Trigonal Ce2Rh from first principles

Ce2Rh was derived from La2Rh (R-3m) by replacing La by Ce.

How was it computed?
PBEsol: plane-wave DFT (our DFT code), gave the structure
HSE06: hybrid DFT (our DFT code), relaxed for itself
SevenNet-0: machine-learned potential, relaxed for itself
r2SCAN: meta-GGA DFT (VASP), relaxed for itself

Computing times, on virtual CPUs of a shared AMD EPYC server
Method | k-points | One run
PBEsol (our DFT code) | 11×11×11 | 26 s on 1 CPU
r2SCAN (VASP) | 11×11×11 | not given
TM (VASP) | 11×11×11 | not given
HSE06 (our DFT code) | 9×9×9 | 3 min on 8 CPUs
RPA@r2SCAN (VASP) | n/a | not given
SevenNet-0 | n/a | under 1 s on 1 CPU
One run is the wall time to compute the 3-atom cell from scratch, at fixed geometry with those k-points, plus any analysis of its bands, orbitals and charges, which differs between methods. The RPA's time for a cell covers about twenty starts of its program, on the primitive cell and several k-meshes, which count as one run.

The Fermi velocity is from interpolated bands, which at times puts it 10 to 20% too low. HSE06 tends to make a metal's bands too wide and its moments too large, so a GGA is often nearer to measurement. The density of states is a broadened average over interpolated bands, and can be 20% or more from the value at the Fermi level itself.

Where are the atoms?
data_Ce2Rh
_symmetry_space_group_name_H-M 'R-3m'
_symmetry_Int_Tables_number 166
_cell_length_a 4.054
_cell_length_b 4.054
_cell_length_c 14.286
_cell_angle_alpha 90
_cell_angle_beta 90
_cell_angle_gamma 120
loop_
_atom_site_label
_atom_site_fract_x
_atom_site_fract_y
_atom_site_fract_z
Rh1 0 0 0
Ce1 0 0 0.2266

What does the calculation predict?
Formation energy (eV/atom): PBEsol gives −0.356, HSE06 gives −0.501, SevenNet-0 gives −0.449, r2SCAN gives −0.443
Volume per atom (Å³): PBEsol gives 22.59, HSE06 gives 23.12, SevenNet-0 gives 26.64, r2SCAN gives 23.57
Density of states at E_F (states/eV per atom): PBEsol gives 2.48, HSE06 gives 1.37, r2SCAN gives 2.54
Highest phonon at Γ (cm⁻¹): PBEsol gives 143, SevenNet-0 gives 85, r2SCAN gives 137
Mean Fermi velocity (10⁵ m/s): PBEsol gives 1.5, HSE06 gives 2.4, r2SCAN gives 1.5

It has no band gap in PBEsol, and the states at the Fermi level are mainly Ce f. It has none in HSE06 either.

What is known of its stability?
At 0 K, PBEsol finds almost no stiffness against one strain, though PBEsol in the program VASP finds no imaginary vibration at the zone centre. The RPA's numerical error is about 5 meV per atom in a crystal with a clear gap and 15 in one without, or at times three times that, so it doesn't resolve smaller differences. In RPA@r2SCAN (VASP), at the PBEsol geometry and so with some strain energy, this crystal's formation energy from the elements is −0.289 eV/atom.